Crystal record: Nd3NiAlS7 (P63)

The starting structure is Materials Project mp-975614.

Method
VASP relaxed the atoms and the lattice in PBE, with PBE PAW potentials (Al, S, Ni_pv, Nd_3), a 520 eV cutoff, Gaussian smearing of 0.05 eV and 3×3×4 k-points along the computed cell's own vectors. The spins are collinear and spin–orbit coupling is left out, so no moment has an orbital part. An atom's moment is the part within a sphere round it, so the atoms' moments needn't add up to the cell's. In a test, such moments on V to Ni lay typically 0.2 to 0.4 μB from measured ordered moments. In a test, a search of spin orders like the one below ended with antiparallel spins for three in four known antiferromagnets, and with parallel ones for seven in eight ferromagnets.

Computing times, on virtual CPUs of a shared Intel Xeon server
Method | k-points | Work | Runs | Total CPU time
PBE (VASP) | 3×3×4 | 1 cell of 24 atoms, relaxed | 5 | 2.1 h
A total includes any relaxation, mostly from another method's geometry, and further runs for band edges, spin states, other properties or references, whose cells and meshes can differ.

The 4f electrons of Nd are frozen in the core, as in Nd³⁺, so no computed moment includes theirs. By Hund's rules the free ion has 3.27 μB, from spin and orbit together, and a crystal's field can lower that. The PBE formation energy is against the pure elements, each relaxed by the same method. It includes the fitted corrections of Wang et al. (2021) that the Materials Project uses: −0.503 eV for each S. In a test on known compounds, such values lay typically 0.05 eV per atom from measured enthalpies, and over 0.18 in one case of ten. It doesn't show whether the crystal is stable against other compounds.

Results
Net spin moment of the 24-atom cell, without the 4f electrons of Nd: PBE gives 0.00 μB
Formation energy: PBE gives −1.860 eV/atom
Volume: PBE gives 21.83 Å³ per atom

In PBE the state given has antiparallel spins that cancel, and a gap at the computed k-points. Its spins started with sizes of 3 μB on Ni. The crystal was first relaxed from a start with parallel spins, and one other pattern of signs was then tried at that geometry. That lay 40 meV per atom of Ni below the first state, so it was relaxed in its turn and is the one given. The first had parallel spins, with a net moment of 4.00 μB for this cell. An order that wasn't tried may lie lower. The relaxation kept the symmetry of the atoms and their starting spins. Any distortions of under 0.02 Å were then averaged out.

Structure
The crystal is hexagonal (P63). Its 24-atom cell in fractional coordinates:
a, b, c = 9.859, 9.859, 6.224 Å; α, β, γ = 90°, 90°, 120°
Al 0.6667 0.3333 0.1365
Al 0.3333 0.6667 0.6365
S 0.6667 0.3333 0.4957
S 0.3333 0.6667 0.9957
S 0.5226 0.0928 0.9912
S 0.4774 0.9072 0.4912
S 0.9072 0.4298 0.9912
S 0.5702 0.4774 0.9912
S 0.4298 0.5226 0.4912
S 0.0928 0.5702 0.4912
S 0.2253 0.1304 0.2987
S 0.7747 0.8696 0.7987
S 0.8696 0.0949 0.2987
S 0.9051 0.7747 0.2987
S 0.0949 0.2253 0.7987
S 0.1304 0.9051 0.7987
Ni 0 0 0.5393
Ni 0 0 0.0393
Nd 0.3752 0.2208 0.7135
Nd 0.6248 0.7792 0.2135
Nd 0.7792 0.1544 0.7135
Nd 0.8456 0.6248 0.7135
Nd 0.1544 0.3752 0.2135
Nd 0.2208 0.8456 0.2135

Spin moments in μB, without the 4f electrons of Nd, in the same order of atoms:
PBE: 0.00 0.00 0.00 0.00 0.01 −0.01 0.01 0.01 −0.01 −0.01 0.02 −0.02 0.02 0.02 −0.02 −0.02 1.15 −1.15 −0.01 0.01 −0.01 −0.01 0.01 0.01